Relaxed structures: ScVCr2O6

One point defect at a time was put into ScVCr2O6: Sc vacancy; Sc-on-V antisite; H interstitial. The perfect cell has 40 atoms. Its lattice was held, and the atoms relaxed.

A neutral Sc vacancy in ScVCr2O6 (R3), 40-atom cell, spin-polarized, relaxed in r2SCAN:
{"group": "R3", "cell": {"a": 10.146, "c": 13.733}, "sites": [["Cr", "3a", 0, 0, 0.2013], ["Cr", "3a", 0, 0, 0.7058], ["Cr", "9b", 0.0095, 0.5076, 0.7083], ["Cr", "9b", 0.1647, 0.3352, 0.5377], ["O", "9b", 0.0001, 0.3433, 0.1095], ["O", "9b", 0.0073, 0.152, 0.6068], ["O", "9b", 0.0077, 0.6923, 0.9446], ["O", "9b", 0.01, 0.8259, 0.4447], ["O", "9b", 0.0233, 0.2051, 0.9352], ["O", "9b", 0.1681, 0.6714, 0.7907], ["O", "9b", 0.17, 0.6792, 0.4433], ["O", "9b", 0.1784, 0.0261, 0.2767], ["Sc", "9b", 0.0044, 0.5021, 0.9983], ["V", "3a", 0, 0, 0.5038], ["V", "9b", 0.0068, 0.5058, 0.5094]]}

A neutral Sc vacancy in ScVCr2O6 (R3), 40-atom cell, spin-polarized, relaxed in PBEsol:
{"group": "R3", "cell": {"a": 10.008, "c": 13.757}, "sites": [["Cr", "3a", 0, 0, 0.1998], ["Cr", "3a", 0, 0, 0.7027], ["Cr", "9b", 0.0116, 0.5083, 0.7077], ["Cr", "9b", 0.1658, 0.3363, 0.5366], ["O", "9b", 0.0053, 0.6909, 0.9453], ["O", "9b", 0.0071, 0.1539, 0.6056], ["O", "9b", 0.0079, 0.828, 0.4452], ["O", "9b", 0.008, 0.3341, 0.4433], ["O", "9b", 0.0205, 0.2014, 0.9358], ["O", "9b", 0.1664, 0.6678, 0.7908], ["O", "9b", 0.1711, 0.679, 0.4419], ["O", "9b", 0.1794, 0.0287, 0.2756], ["Sc", "9b", 0.0072, 0.5024, 0], ["V", "3a", 0, 0, 0.5087], ["V", "9b", 0.0097, 0.5096, 0.5106]]}

A neutral Sc-on-V antisite in ScVCr2O6 (R3), 40-atom cell, spin-polarized, relaxed in r2SCAN:
{"group": "R3", "cell": {"a": 10.146, "c": 13.733}, "sites": [["Cr", "3a", 0, 0, 0.2052], ["Cr", "3a", 0, 0, 0.7085], ["Cr", "9b", 0.0014, 0.5011, 0.7081], ["Cr", "9b", 0.1676, 0.8299, 0.5383], ["O", "9b", 0.0048, 0.8484, 0.1115], ["O", "9b", 0.0062, 0.3487, 0.1129], ["O", "9b", 0.0102, 0.6514, 0.6085], ["O", "9b", 0.0117, 0.821, 0.444], ["O", "9b", 0.0142, 0.1902, 0.9425], ["O", "9b", 0.0161, 0.1586, 0.6111], ["O", "9b", 0.1733, 0.6814, 0.4448], ["O", "9b", 0.1772, 0.4878, 0.9436], ["Sc", "3a", 0, 0, 0.0005], ["Sc", "3a", 0, 0, 0.5009], ["Sc", "9b", 0.1681, 0.3367, 0.3331], ["V", "9b", 0.1666, 0.3348, 0.8397]]}

A neutral Sc-on-V antisite in ScVCr2O6 (R3), 40-atom cell, spin-polarized, relaxed in PBEsol:
{"group": "R3", "cell": {"a": 10.008, "c": 13.757}, "sites": [["Cr", "3a", 0, 0, 0.2039], ["Cr", "3a", 0, 0, 0.7067], ["Cr", "9b", 0.0017, 0.5011, 0.7058], ["Cr", "9b", 0.1676, 0.8283, 0.5366], ["O", "9b", 0.0023, 0.8443, 0.112], ["O", "9b", 0.0036, 0.3449, 0.1126], ["O", "9b", 0.0103, 0.6531, 0.6082], ["O", "9b", 0.0111, 0.8199, 0.4431], ["O", "9b", 0.0127, 0.1883, 0.9417], ["O", "9b", 0.0179, 0.1601, 0.61], ["O", "9b", 0.1712, 0.6758, 0.445], ["O", "9b", 0.1762, 0.4891, 0.943], ["Sc", "3a", 0, 0, 0.0039], ["Sc", "3a", 0, 0, 0.5009], ["Sc", "9b", 0.1687, 0.3389, 0.335], ["V", "9b", 0.1666, 0.3349, 0.8449]]}

A neutral H interstitial in ScVCr2O6 (R3), 40-atom cell, spin-polarized, relaxed in r2SCAN:
41
Lattice="0 -5.8577 -4.5776 -5.0729 -2.9288 4.5776 -5.0729 2.9288 -4.5776" pbc="T T T"
O -5.79 -4.491 -6.075
O -3.355 -2.806 -6.138
O -6.034 -1.53 -6.139
H -5.348 1.03 -5.281
Cr -5.058 -2.924 -5.153
Sc -5.107 -5.819 -4.564
Sc -7.604 -1.502 -4.612
O -9.175 -4.156 -3.867
O -6.941 -6.005 -3.751
O -1.877 -5.986 -3.778
O -4.235 -4.168 -3.774
O -1.493 -3.053 -3.815
O -6.538 -3.023 -3.777
O -4.395 -1.545 -3.804
O -6.805 0.173 -3.772
O -4.139 1.35 -3.847
Cr -7.556 -4.394 -2.791
Cr -2.534 -4.402 -2.815
Cr -5.092 -0.011 -2.781
V -5.073 -2.882 -2.393
O -3.358 -5.713 -1.554
O -5.796 -7.446 -1.498
O -6.043 -4.447 -1.51
O -8.329 -3.025 -1.531
O -3.292 -3.015 -1.535
O -5.911 -1.351 -1.505
O -8.599 -0.077 -1.487
O -3.511 -0.07 -1.514
O -0.812 -1.44 -1.396
Cr -5.064 -5.841 -0.601
Cr -7.627 -1.486 -0.539
Cr -2.621 -1.489 -0.487
Sc -7.603 -4.415 -0.012
Sc -5.069 -8.65 0.085
O -4.394 -4.484 0.78
O -6.784 -2.755 0.848
O -4.113 -1.559 0.801
Cr -5.038 -2.922 1.794
V -5 -5.939 2.054
V -7.653 -1.514 2.175
V -2.561 -1.499 2.188

A neutral H interstitial in ScVCr2O6 (R3), 40-atom cell, spin-polarized, relaxed in PBEsol:
41
Lattice="0 -5.7783 -4.5857 -5.0042 -2.8892 4.5857 -5.0042 2.8892 -4.5857" pbc="T T T"
O -5.764 -4.402 -6.106
O -3.317 -2.789 -6.145
O -5.919 -1.491 -6.147
H -5.226 0.971 -5.269
Cr -4.992 -2.888 -5.125
Sc -5.037 -5.752 -4.617
O -9.056 -4.11 -3.868
O -1.845 -5.892 -3.774
O -4.168 -4.134 -3.783
O -6.482 -2.974 -3.782
O -1.488 -2.998 -3.806
O -4.324 -1.531 -3.788
O -6.703 0.152 -3.759
O -4.092 1.337 -3.845
O -6.841 -5.897 -3.748
Cr -7.465 -4.317 -2.774
Cr -2.504 -4.337 -2.795
Cr -5.016 -0.021 -2.756
V -4.995 -2.862 -2.456
O -3.319 -5.673 -1.556
O -5.771 -7.321 -1.518
O -5.921 -4.359 -1.527
O -8.251 -2.951 -1.53
O -3.268 -2.959 -1.522
O -5.828 -1.353 -1.499
O -3.44 -0.061 -1.51
O -8.455 -0.046 -1.491
O -0.784 -1.476 -1.397
Cr -5.001 -5.759 -0.572
Cr -7.513 -1.452 -0.509
Cr -2.583 -1.473 -0.453
Sc -7.502 -4.35 -0.053
Sc -2.502 -4.362 -0.066
Sc -5.011 -8.534 0.03
O -4.332 -4.427 0.799
O -6.681 -2.73 0.841
O -4.058 -1.532 0.835
Cr -4.977 -2.888 1.817
V -4.932 -5.883 2.019
V -7.556 -1.486 2.123
V -2.515 -1.467 2.144
